Relaxed structures: IrPd2NiGe2

Films of IrPd2NiGe2 with (001) faces were cut to different thicknesses. Each has the bulk's composition, and bare surfaces. The in-plane lattice was held at the bulk's, and all atoms relaxed.

The (001) surface of IrPd2NiGe2 (P-4m2), 6.4 Å film, relaxed in PBE (GPAW):
6
Lattice="3.7276 0 0 0 3.7276 0 0 0 17.7633" pbc="T T F"
Pd 1.864 0 6.725
Ge 0 1.864 7.19
Ir 0 0 8.882
Ni 1.864 1.864 8.882
Ge 1.864 0 10.573
Pd 0 1.864 11.038

The (001) surface of IrPd2NiGe2 (P-4m2), 12.9 Å film, relaxed in PBE (GPAW):
12
Lattice="3.7276 0 0 0 3.7276 0 0 0 24.1951" pbc="T T F"
Pd 1.864 0 6.74
Ge 0 1.864 7.197
Ir 0 0 8.884
Ni 1.864 1.864 8.879
Ge 1.864 0 10.475
Pd 0 1.864 11.273
Pd 1.864 0 12.922
Ge 0 1.864 13.72
Ir 0 0 15.311
Ni 1.864 1.864 15.316
Ge 1.864 0 16.998
Pd 0 1.864 17.455

The (001) surface of IrPd2NiGe2 (P-4m2), 19.3 Å film, relaxed in PBE (GPAW):
18
Lattice="3.7276 0 0 0 3.7276 0 0 0 30.6268" pbc="T T F"
Pd 1.864 0 6.74
Ge 0 1.864 7.188
Ir 0 0 8.88
Ni 1.864 1.864 8.876
Ge 1.864 0 10.473
Pd 0 1.864 11.271
Pd 1.864 0 12.928
Ge 0 1.864 13.716
Ir 0 0 15.313
Ni 1.864 1.864 15.313
Ge 1.864 0 16.91
Pd 0 1.864 17.699
Pd 1.864 0 19.356
Ge 0 1.864 20.154
Ir 0 0 21.747
Ni 1.864 1.864 21.751
Ge 1.864 0 23.439
Pd 0 1.864 23.887
